Relaxed structures: La2Sb4O8BrCl

In La2Sb4O8BrCl, every Sb atom was replaced by P, As or Bi. Each began in the structure of La2Sb4O8BrCl, and the atoms and the lattice relaxed within its symmetry.

La2Sb4O8BrCl (I4/mmm), relaxed in r2SCAN (VASP):
{"group": "I4/mmm", "cell": {"a": 5.46, "c": 18.243}, "sites": [["Br", "2a", 0, 0, 0], ["Cl", "2b", 0, 0, 0.5], ["La", "4e", 0, 0, 0.25], ["O", "16m", 0.2498, 0.2498, 0.335], ["Sb", "8g", 0, 0.5, 0.1098]]}

La2P4O8BrCl (I4/mmm), unstable to distortion according to a learned potential, relaxed in PBEsol (VASP):
{"group": "I4/mmm", "cell": {"a": 5.038, "c": 17.309}, "sites": [["Br", "2a", 0, 0, 0], ["Cl", "2b", 0, 0, 0.5], ["La", "4e", 0, 0, 0.2499], ["O", "16m", 0.2496, 0.2496, 0.3447], ["P", "8g", 0, 0.5, 0.1102]]}

La2As4O8BrCl (I4/mmm), unstable to distortion according to a learned potential, relaxed in PBEsol (VASP):
{"group": "I4/mmm", "cell": {"a": 5.23, "c": 17.479}, "sites": [["As", "8g", 0, 0.5, 0.109], ["Br", "2a", 0, 0, 0], ["Cl", "2b", 0, 0, 0.5], ["La", "4e", 0, 0, 0.2499], ["O", "16m", 0.2497, 0.2497, 0.3406]]}

La2Bi4O8BrCl (I4/mmm), relaxed in PBEsol (VASP):
{"group": "I4/mmm", "cell": {"a": 5.579, "c": 18.222}, "sites": [["Bi", "8g", 0, 0.5, 0.1087], ["Br", "2a", 0, 0, 0], ["Cl", "2b", 0, 0, 0.5], ["La", "4e", 0, 0, 0.25], ["O", "16m", 0.2498, 0.2498, 0.3322]]}

La2As4O8BrCl (I4/mmm), held on the lattice of La2Sb4O8BrCl, relaxed in r2SCAN (VASP):
{"group": "I4/mmm", "cell": {"a": 5.46, "c": 18.242}, "sites": [["As", "8g", 0, 0.5, 0.1182], ["Br", "2a", 0, 0, 0], ["Cl", "2b", 0, 0, 0.5], ["La", "4e", 0, 0, 0.25], ["O", "16m", 0.2498, 0.2498, 0.3358]]}

La2As4O8BrCl (I4/mmm), held on the lattice of La2Sb4O8BrCl, relaxed in PBEsol (VASP):
{"group": "I4/mmm", "cell": {"a": 5.441, "c": 17.868}, "sites": [["As", "8g", 0, 0.5, 0.1164], ["Br", "2a", 0, 0, 0], ["Cl", "2b", 0, 0, 0.5], ["La", "4e", 0, 0, 0.25], ["O", "16m", 0.2497, 0.2497, 0.3367]]}
